Relaxed structures: TaGeSi

Biaxial strain was applied to TaGeSi in the (11-20) plane. Positive strain is tensile. The atoms and the rest of the lattice relaxed, so that the only stress is the imposed one.

TaGeSi (P3212), -1% biaxial strain in the (11-20) plane, relaxed in PBEsol (VASP):
{"group": "C2", "cell": {"a": 4.877, "b": 8.322, "c": 6.579, "beta": 90.01}, "sites": [["Ge", "2a", 0, 0.8289, 0], ["Ge", "4c", 0.2429, 0.5854, 0.333], ["Si", "2a", 0, 0.5056, 0], ["Si", "4c", 0.2408, 0.7472, 0.6668], ["Ta", "2a", 0, 0.169, 0], ["Ta", "4c", 0.2464, 0.4157, 0.6674]]}

TaGeSi (P3212), +1% biaxial strain in the (11-20) plane, relaxed in PBEsol (VASP):
{"group": "C2", "cell": {"a": 4.83, "b": 8.49, "c": 6.712, "beta": 90.01}, "sites": [["Ge", "2a", 0, 0.1711, 0], ["Ge", "4c", 0.2438, 0.4143, 0.6663], ["Si", "2a", 0, 0.4945, 0], ["Si", "4c", 0.2425, 0.2527, 0.3334], ["Ta", "2a", 0, 0.8312, 0], ["Ta", "4c", 0.2469, 0.5846, 0.3341]]}

TaGeSi (P3212), +2% biaxial strain in the (11-20) plane, relaxed in PBEsol (VASP):
{"group": "C2", "cell": {"a": 4.809, "b": 8.574, "c": 6.778, "beta": 90.01}, "sites": [["Ge", "2a", 0, 0.171, 0], ["Ge", "4c", 0.2443, 0.4142, 0.666], ["Si", "2a", 0, 0.4945, 0], ["Si", "4c", 0.2433, 0.2525, 0.3335], ["Ta", "2a", 0, 0.8314, 0], ["Ta", "4c", 0.2471, 0.5848, 0.3348]]}

TaGeSi (P3212), +2% biaxial strain in the (11-20) plane, other dimensions held, relaxed in PBEsol (VASP):
{"group": "C2", "cell": {"a": 4.853, "b": 8.574, "c": 6.778, "beta": 90.0}, "sites": [["Ge", "2b", 0, 0.8289, 0.5], ["Ge", "4c", 0.2442, 0.5857, 0.8338], ["Si", "2b", 0, 0.5054, 0.5], ["Si", "4c", 0.2431, 0.7476, 0.1665], ["Ta", "2b", 0, 0.1687, 0.5], ["Ta", "4c", 0.2469, 0.4153, 0.1657]]}
